Computed properties of UFe4Si2 (P42/mnm)

UFe4Si2 was built from UFe4Ge2 (P42/mnm) by replacing Ge by Si.

How was it computed?
Our DFT code relaxed the cell in PBEsol, with our DFT code's soft PAW datasets, plane waves to 420 eV, Gaussian smearing of 0.1 eV. That geometry also served for r2SCAN (VASP). A copy was also relaxed with the machine-learned potential MACE-MPA-0.

Computing times, on virtual CPUs of a shared AMD EPYC server
Method | k-points | One run
PBEsol (our DFT code) | 4×4×8 | 2 min on 2 CPUs
r2SCAN (VASP) | 4×4×8 | not given
MACE-MPA-0 | n/a | under 1 s on 1 CPU
One run is the wall time to compute the 14-atom cell from scratch, at fixed geometry with those k-points, plus any analysis of its bands, orbitals and charges, which differs between methods.

In compounds of U, Np and Pu the orbital moment opposes the spin and is usually the larger, so a spin moment doesn't compare with a measured moment. Several 5f metals to which DFT gives moments, such as δ-Pu and UAl2, really have no magnetic order. Spin-orbit coupling is strong in a 5f shell, and a method leaves it out unless its name or settings say otherwise. PBEsol: Without a Hubbard U, the 5f levels lie too near the Fermi level, and PBEsol's volumes for magnetic 5f compounds are typically 4 to 5% below the measured ones. r2SCAN: A partly filled 5f shell can settle in one of several states, which need not be the lowest, nor the same in every cell. The spins were started parallel, and another order may lie lower.

What does the calculation predict?
Property | Method and value
Formation energy (eV/atom) | MACE-MPA-0 gives −0.326
Spin moment per atom (μB) | r2SCAN gives 1.33
Volume per atom (Å³) | MACE-MPA-0 gives 13.41
Bulk modulus (GPa) | MACE-MPA-0 gives 138

OptB86b-vdW in the program VASP disagrees on the spin moment per atom, giving 0.11 μB. The hybrid HSE06 in our DFT code has no result, as its electronic state failed the program's own checks.

What is known of its stability?
At 0 K, MACE-MPA-0 finds no imaginary vibration in a supercell of 28 atoms.

Where are the atoms?
The crystal is tetragonal, P42/mnm (No. 136), with a = 7.028 Å, c = 3.587 Å. Its sites are Fe 8i (0.081, 0.351, 0); Si 4g (0.222, 0.778, 0); U 2b (0, 0, 1/2).